Relaxed structures: In2SeS

Sheets with different numbers of (0001) layers were taken from layered In2SeS, stacked as in the bulk. Each sheet stands free in vacuum, and its atoms and in-plane lattice relaxed.

A sheet of In2SeS (P63mc), 1 layer, relaxed in PBE+D3(BJ) (Quantum ESPRESSO):
4
Lattice="3.9439 0 0 -1.972 3.4155 0 0 0 18.2658" pbc="T T F"
Se 1.972 1.139 6.488
In 0 2.277 7.828
In 0 2.277 10.622
S 1.972 1.139 11.775

A sheet of In2SeS (P63mc), 2 layers, relaxed in PBE+D3(BJ) (Quantum ESPRESSO):
8
Lattice="3.9451 0 0 -1.9725 3.4166 0 0 0 26.5116" pbc="T T F"
Se 1.973 1.139 6.489
In 0 2.278 7.829
In 0 2.278 10.622
S 1.973 1.139 11.766
Se 0 2.278 14.742
In 1.973 1.139 16.075
In 1.973 1.139 18.868
S 0 2.278 20.019

A sheet of In2SeS (P63mc), 3 layers, relaxed in PBE+D3(BJ) (Quantum ESPRESSO):
12
Lattice="3.9467 0 0 -1.9734 3.418 0 0 0 34.7575" pbc="T T F"
Se 1.973 1.139 6.51
In 0 2.279 7.848
In 0 2.279 10.641
S 1.973 1.139 11.784
Se 0 2.279 14.745
In 1.973 1.139 16.075
In 1.973 1.139 18.866
S 0 2.279 20.008
Se 1.973 1.139 22.971
In 0 2.279 24.302
In 0 2.279 27.095
S 1.973 1.139 28.245
